Relaxed structures: Si7C

One point defect at a time was put into Si7C: Si vacancy (site 1 of 3); Si vacancy (site 2 of 3); C interstitial. The perfect cell has 32 atoms. Its lattice was held, and the atoms relaxed.

Si7C (I-42m), relaxed in SOGGA (VASP):
{"group": "I-42m", "cell": {"a": 5.156, "c": 10.191}, "sites": [["C", "2b", 0, 0, 0.5], ["Si", "2a", 0, 0, 0], ["Si", "4d", 0, 0.5, 0.25], ["Si", "8i", 0.2121, 0.2121, 0.6131]]}

A neutral Si vacancy (site 1 of 3) in Si7C (I-42m), 32-atom cell, relaxed in r2SCAN (our DFT code):
{"group": "I-4", "cell": {"a": 7.321, "c": 20.497}, "sites": [["C", "8g", 0.2479, 0.7482, 0.8752], ["Si", "2a", 0, 0, 0], ["Si", "2c", 0, 0.5, 0.25], ["Si", "2d", 0, 0.5, 0.75], ["Si", "4e", 0, 0, 0.2509], ["Si", "4f", 0, 0.5, 0.002], ["Si", "8g", 0.0341, 0.2499, 0.5683], ["Si", "8g", 0.0345, 0.75, 0.8181], ["Si", "8g", 0.0379, 0.2482, 0.0687], ["Si", "8g", 0.0383, 0.7499, 0.3185], ["Si", "8g", 0.2479, 0.2511, 0.3753]]}

A neutral Si vacancy (site 1 of 3) in Si7C (I-42m), 32-atom cell, relaxed in PBEsol (our DFT code):
{"group": "I-4", "cell": {"a": 7.307, "c": 20.434}, "sites": [["C", "8g", 0.2458, 0.2493, 0.6241], ["Si", "2a", 0, 0, 0], ["Si", "2c", 0, 0.5, 0.25], ["Si", "2d", 0, 0.5, 0.75], ["Si", "4e", 0, 0, 0.2496], ["Si", "4f", 0, 0.5, 0.0013], ["Si", "8g", 0.0336, 0.2414, 0.5665], ["Si", "8g", 0.0371, 0.7483, 0.8192], ["Si", "8g", 0.0384, 0.7507, 0.3183], ["Si", "8g", 0.0395, 0.2491, 0.0687], ["Si", "8g", 0.2478, 0.2513, 0.3757]]}

A neutral Si vacancy (site 1 of 3) in Si7C (I-42m), 32-atom cell, relaxed in SOGGA (VASP):
{"group": "I-4", "cell": {"a": 7.291, "c": 20.382}, "sites": [["C", "8g", 0.2441, 0.2472, 0.6237], ["Si", "2a", 0, 0, 0], ["Si", "2c", 0, 0.5, 0.25], ["Si", "2d", 0, 0.5, 0.75], ["Si", "4e", 0, 0, 0.2486], ["Si", "4f", 0, 0.5, 0.0007], ["Si", "8g", 0.0327, 0.2362, 0.5655], ["Si", "8g", 0.038, 0.7513, 0.3181], ["Si", "8g", 0.0387, 0.7471, 0.8199], ["Si", "8g", 0.0404, 0.2499, 0.0687], ["Si", "8g", 0.248, 0.2516, 0.3759]]}

A neutral Si vacancy (site 2 of 3) in Si7C (I-42m), 32-atom cell, relaxed in r2SCAN (our DFT code) (doubtful):
31
Lattice="5.1769 -5.1769 0 5.1769 5.1769 0 0 5.1769 10.2484" pbc="T T T"
Si 5.189 0.012 0.011
C 2.873 2.873 0.233
Si 8.904 1.486 1.105
Si 6.663 3.727 1.105
Si 6.721 -1.418 1.185
Si 3.759 1.544 1.185
Si 5.22 -2.596 2.531
Si 2.581 0.043 2.531
Si 7.772 0.063 2.598
Si 5.24 2.595 2.598
Si 4.064 -1.113 3.904
Si 4.059 4.059 3.948
Si 1.078 1.078 3.986
Si 6.317 1.14 4.025
C 5.157 -0.02 5.088
Si 2.582 2.582 5.121
Si 7.793 2.616 5.147
C 5.133 5.133 5.149
Si 4.051 1.064 6.265
Si 6.254 4.013 6.31
Si 1.064 4.051 6.265
Si 4.013 6.254 6.31
Si 5.267 2.396 7.708
Si 7.719 5.167 7.662
Si 2.396 5.267 7.708
Si 5.167 7.719 7.662
Si 8.78 3.603 8.976
Si 3.716 3.716 9.073
Si 6.666 6.666 9.084
C 2.608 2.608 10.227
Si 10.192 5.015 10.188

A neutral Si vacancy (site 2 of 3) in Si7C (I-42m), 32-atom cell, relaxed in PBEsol (our DFT code):
31
Lattice="5.167 -5.167 0 5.167 5.167 0 0 5.167 10.2169" pbc="T T T"
Si 5.17 0.003 0.009
C 2.829 2.829 0.192
Si 8.962 1.494 1.02
Si 6.661 3.795 1.02
Si 6.697 -1.449 1.166
Si 3.718 1.53 1.166
Si 7.811 0.076 2.527
Si 5.243 2.644 2.527
Si 5.209 -2.608 2.559
Si 2.559 0.042 2.559
Si 4.054 -1.113 3.92
Si 4.031 4.031 3.94
Si 1.024 1.024 4.034
Si 6.311 1.144 3.952
C 5.167 0 5.06
Si 2.552 2.552 5.095
Si 7.762 2.595 5.159
C 5.064 5.064 5.217
Si 4.036 1.062 6.238
Si 1.062 4.036 6.238
Si 6.201 3.929 6.376
Si 3.929 6.201 6.376
Si 7.704 5.138 7.645
Si 5.138 7.704 7.645
Si 5.201 2.296 7.834
Si 2.296 5.201 7.834
Si 3.69 3.69 9.026
Si 8.851 3.684 9.02
Si 6.661 6.661 9.058
Si 5.319 0.152 9.801
C 2.612 2.612 10.196

A neutral Si vacancy (site 2 of 3) in Si7C (I-42m), 32-atom cell, relaxed in SOGGA (VASP):
31
Lattice="5.1558 -5.1558 0 5.1558 5.1558 0 0 5.1558 10.191" pbc="T T T"
Si 5.156 0.001 0.005
C 2.82 2.82 0.184
Si 8.95 1.493 1.004
Si 6.648 3.795 1.004
Si 6.679 -1.451 1.162
Si 3.705 1.523 1.162
Si 7.8 0.081 2.511
Si 5.236 2.644 2.511
Si 5.198 -2.61 2.559
Si 2.545 0.043 2.559
Si 4.047 -1.109 3.912
Si 6.299 1.144 3.937
Si 4.017 4.017 3.928
Si 6.163 6.163 4.042
C 5.16 0.004 5.042
Si 2.541 2.541 5.083
Si 7.747 2.591 5.15
C 5.037 5.037 5.22
Si 4.035 1.064 6.22
Si 1.064 4.035 6.22
Si 6.18 3.909 6.372
Si 3.909 6.18 6.372
Si 7.688 5.13 7.621
Si 5.13 7.688 7.621
Si 5.209 2.262 7.844
Si 2.262 5.209 7.844
Si 3.682 3.682 8.986
Si 8.841 3.685 8.998
Si 6.65 6.65 9.037
Si 5.337 0.181 9.743
C 2.611 2.611 10.167

A neutral C interstitial in Si7C (I-42m), 32-atom cell, relaxed in r2SCAN (our DFT code):
33
Lattice="5.1769 -5.1769 0 5.1769 5.1769 0 0 5.1769 10.2484" pbc="T T T"
C 2.596 2.579 0.016
Si 5.203 5.148 0.003
C 7.82 2.531 0.089
Si 3.737 1.438 1.103
Si 6.677 -1.503 1.176
Si 8.922 1.43 1.22
Si 6.698 3.653 1.179
Si 2.703 -0.058 2.517
Si 5.232 2.472 2.517
Si 5.225 -2.608 2.572
Si 7.783 -0.051 2.572
Si 1.218 1.06 3.85
Si 4.114 3.957 3.85
Si 4.117 -1.157 3.993
Si 6.332 1.058 3.993
C 5.207 5.144 4.875
Si 2.642 2.532 5.106
C 5.238 -0.063 5.16
Si 7.606 2.746 5.216
Si 3.995 6.356 5.622
Si 4.114 1.061 6.277
Si 1.178 3.996 6.343
Si 5.727 4.625 6.668
C 4.421 5.93 7.326
Si 5.181 2.588 7.668
Si 7.763 5.171 7.668
Si 2.725 5.208 7.861
Si 5.143 7.627 7.861
Si 6.655 1.506 9.102
Si 8.846 3.697 9.102
Si 3.724 3.592 9.177
Si 6.76 6.628 9.177
Si 5.228 5.124 10.244

A neutral C interstitial in Si7C (I-42m), 32-atom cell, relaxed in PBEsol (our DFT code):
33
Lattice="5.167 -5.167 0 5.167 5.167 0 0 5.167 10.2169" pbc="T T T"
C 2.586 2.578 0.02
Si 5.197 5.135 0.007
C 7.81 2.522 0.083
Si 3.728 1.436 1.085
Si 6.66 -1.495 1.172
Si 8.903 1.428 1.216
Si 6.694 3.638 1.172
Si 2.714 -0.066 2.506
Si 5.23 2.451 2.506
Si 5.213 -2.605 2.571
Si 7.77 -0.048 2.571
Si 1.22 1.047 3.836
Si 4.117 3.945 3.836
Si 4.111 -1.16 4
Si 6.325 1.054 4
C 5.199 5.133 4.863
C 5.235 -0.07 5.147
Si 2.64 2.525 5.089
Si 7.552 2.78 5.249
Si 3.971 6.361 5.591
Si 4.116 1.049 6.249
Si 1.175 3.99 6.324
Si 5.704 4.628 6.655
C 4.408 5.923 7.312
Si 5.181 2.579 7.631
Si 7.753 5.151 7.631
Si 2.714 5.204 7.832
Si 5.128 7.618 7.832
Si 6.641 1.51 9.082
Si 3.715 3.574 9.135
Si 8.822 3.691 9.082
Si 6.758 6.617 9.135
Si 5.216 5.116 10.185

A neutral C interstitial in Si7C (I-42m), 32-atom cell, relaxed in SOGGA (VASP):
33
Lattice="5.1558 -5.1558 0 5.1558 5.1558 0 0 5.1558 10.191" pbc="T T T"
C 2.578 2.576 0.024
Si 5.187 5.122 0.008
C 7.796 2.514 0.081
Si 3.721 1.433 1.074
Si 6.64 -1.486 1.169
Si 8.885 1.425 1.212
Si 6.684 3.626 1.167
Si 2.717 -0.07 2.498
Si 5.224 2.437 2.498
Si 5.201 -2.601 2.568
Si 7.755 -0.047 2.568
Si 1.221 1.04 3.826
Si 4.113 3.933 3.826
Si 4.102 -1.163 4.002
Si 6.317 1.052 4.002
C 5.187 5.122 4.851
C 5.229 -0.075 5.135
Si 2.636 2.517 5.075
Si 7.518 2.792 5.26
Si 3.954 6.356 5.575
Si 4.112 1.041 6.229
Si 1.173 3.98 6.308
Si 5.686 4.623 6.64
C 4.398 5.912 7.301
Si 5.174 2.572 7.604
Si 7.738 5.136 7.604
Si 2.703 5.196 7.808
Si 5.113 7.607 7.808
Si 6.625 1.511 9.063
Si 3.704 3.562 9.104
Si 8.798 3.685 9.063
Si 6.748 6.605 9.104
Si 5.204 5.105 10.142
